Relaxed structures: MoHfP2

A uniaxial stress strained MoHfP2 along [11-20]. Positive strain is tensile. The atoms and the rest of the lattice relaxed, so that the only stress is the imposed one.

MoHfP2 (P-3m1), +1.2% uniaxial strain along [11-20], relaxed in PBE (VASP):
{"group": "C2/m", "cell": {"a": 5.733, "b": 3.356, "c": 6.73, "beta": 90.04}, "sites": [["Hf", "2a", 0, 0, 0], ["Mo", "2c", 0, 0, 0.5], ["P", "4i", 0.1649, 0.5, 0.2647]]}

MoHfP2 (P-3m1), +2.4% uniaxial strain along [11-20], relaxed in PBE (VASP):
{"group": "C2/m", "cell": {"a": 5.723, "b": 3.396, "c": 6.702, "beta": 90.08}, "sites": [["Hf", "2a", 0, 0, 0], ["Mo", "2c", 0, 0, 0.5], ["P", "4i", 0.1631, 0.5, 0.2646]]}

MoHfP2 (P-3m1), +3.6% uniaxial strain along [11-20], relaxed in PBE (VASP):
{"group": "C2/m", "cell": {"a": 5.715, "b": 3.436, "c": 6.671, "beta": 90.12}, "sites": [["Hf", "2a", 0, 0, 0], ["Mo", "2c", 0, 0, 0.5], ["P", "4i", 0.1614, 0.5, 0.2645]]}

MoHfP2 (P-3m1), +3.6% uniaxial strain along [11-20], other dimensions held, relaxed in PBE (VASP):
{"group": "C2/m", "cell": {"a": 5.744, "b": 3.436, "c": 6.758, "beta": 90.0}, "sites": [["Hf", "2a", 0, 0, 0], ["Mo", "2c", 0, 0, 0.5], ["P", "4i", 0.1624, 0.5, 0.735]]}
